Relaxed structures: Pt7Au

The amount of Pd in Pt7Au was varied, by putting it in place of one Pt atom (next to 2 Au and 10 Pt) in cells of 32 and 8 atoms. In each cell the atoms and the lattice relaxed.

Pd substituting for Pt (next to 2 Au and 10 Pt) in Pt7Au (Fm-3m), 3.57% Pd, relaxed in PBEsol:
{"group": "Cmmm", "cell": {"a": 11.119, "b": 11.136, "c": 7.873}, "sites": [["Au", "4g", 0.2483, 0, 0], ["Au", "4j", 0, 0.2505, 0.5], ["Pd", "2a", 0, 0, 0], ["Pt", "2b", 0, 0.5, 0], ["Pt", "2c", 0, 0.5, 0.5], ["Pt", "2d", 0, 0, 0.5], ["Pt", "4e", 0.25, 0.25, 0], ["Pt", "4f", 0.25, 0.25, 0.5], ["Pt", "4h", 0.2499, 0, 0.5], ["Pt", "4i", 0, 0.2497, 0], ["Pt", "16r", 0.1248, 0.1251, 0.2504], ["Pt", "16r", 0.1251, 0.3751, 0.2493]]}

Pd substituting for Pt (next to 2 Au and 10 Pt) in Pt7Au (Fm-3m), 14.3% Pd, relaxed in PBEsol:
8
Lattice="0.0148 3.9295 3.9308 3.9456 0 3.9456 3.9308 3.9295 0.0148" pbc="T T T"
Pt 0 0 0
Pt 1.965 1.965 0.007
Pd 1.973 0 1.973
Pt 0.007 1.965 1.965
Pt 3.938 1.965 1.98
Pt 1.973 3.929 1.973
Pt 1.98 1.965 3.938
Au 3.946 3.929 3.946
